Relaxed structures: CuZnS2

In CuZnS2, every S atom was replaced by O, Se or Te. Each began in the structure of CuZnS2, and the atoms and the lattice relaxed within its symmetry.

CuZnSe2 (Pmc21), held on the lattice of CuZnS2, relaxed in PBE (GPAW):
{"group": "Pmc2_1", "cell": {"a": 3.73, "b": 6.508, "c": 6.273}, "sites": [["Cu", "2b", 0.5, 0.1685, 0.494], ["Se", "2a", 0, 0.3281, 0.6256], ["Se", "2b", 0.5, 0.1579, 0.1324], ["Zn", "2a", 0, 0.3334, 0.998]]}
